Crystal record: Ca2CuAgNiO2S2 (I-4m2)

Ca2CuAgNiO2S2 was built from Sr2Cu2CoO2S2 (I4/mmm) by replacing Sr by Ca, then replacing 50% of the Cu by Ag in an ordered pattern, then replacing Co by Ni.

Structure relaxed by PBEsol in the program VASP. Relaxed separately: the machine-learned potential PET-OMat-S and r2SCAN (VASP).

Computing times, on virtual CPUs of a shared Intel Xeon server
Method | k-points | One run
PBEsol (VASP) | 8×8×8 | not given
OFR2 (VASP) | 8×8×8 | not given
r2SCAN (VASP) | 8×8×8 | not given
HSE06 (VASP) | 5×5×5 | not given
PET-OMat-S | n/a | under 1 s on 1 CPU
PBEsol+DMFT (w2dynamics) | 10×10×10 | 9.3 min on 8 CPUs
One run is the wall time to compute the 9-atom cell from scratch, at fixed geometry with those k-points, plus any analysis of its bands, orbitals and charges, which differs between methods. DMFT's k-points and times are for primitive cells, which can have fewer atoms, and one run covers its bands and all the iterations of its loop.

A machine-learned potential finds that this structure, once disturbed, distorts and gains at least 21 meV per atom. The formation energy's elemental references include the S8 molecule. The density of states is a broadened average over interpolated bands, and can be 20% or more from the value at the Fermi level itself. The spins were started parallel, and another order may lie lower. A review of the runs doubts the spin moment per atom and band gap from HSE06 (VASP), as the run may have ended in a false, metastable or unconverged electronic or spin state.

The crystal is tetragonal (I-4m2). Its primitive cell in extended XYZ format, in Å:
9
Lattice="0 3.7882 0 3.7882 0 0 1.8941 1.8941 -9.0453" pbc="T T T"
O 1.894 3.788 -9.039
O 1.894 3.788 -0.006
S 1.894 1.894 -6.206
S 3.788 3.788 -2.839
Ni 0 0 0
Ag 1.894 3.788 -4.523
Cu 3.788 1.894 -4.523
Ca 1.894 1.894 -1.548
Ca 3.788 3.788 -7.497

Property | PBEsol | PET-OMat-S | r2SCAN
Formation energy (eV/atom) | −1.357 | n/a | n/a
Spin moment per atom (μB) | 0.04 | n/a | 0.15
Volume per atom (Å³) | 14.42 | 15.31 | n/a
Density of states at E_F (states/eV per atom) | 0.37 | n/a | 0.24

It has no band gap in PBEsol, and the states at the Fermi level are mainly Ni d. Dynamical mean-field theory (PBEsol+DMFT in w2dynamics; U = 8.9 eV and J = 0.93 eV on Ni d; a static U of 8 eV on O p and 3 eV on S p) describes the paramagnet at 600 K. Such results depend on U and J, and a gap is typically 0.6 eV off. The paramagnet is an insulator, whose states are 59% Ni d just below the gap and 74% just above. It has a gap of about 0.6 eV and unscreened d moments of up to 1.6 μB.

At 0 K, PET-OMat-S finds it unstable, with imaginary vibration at the zone centre (down to 61i cm⁻¹).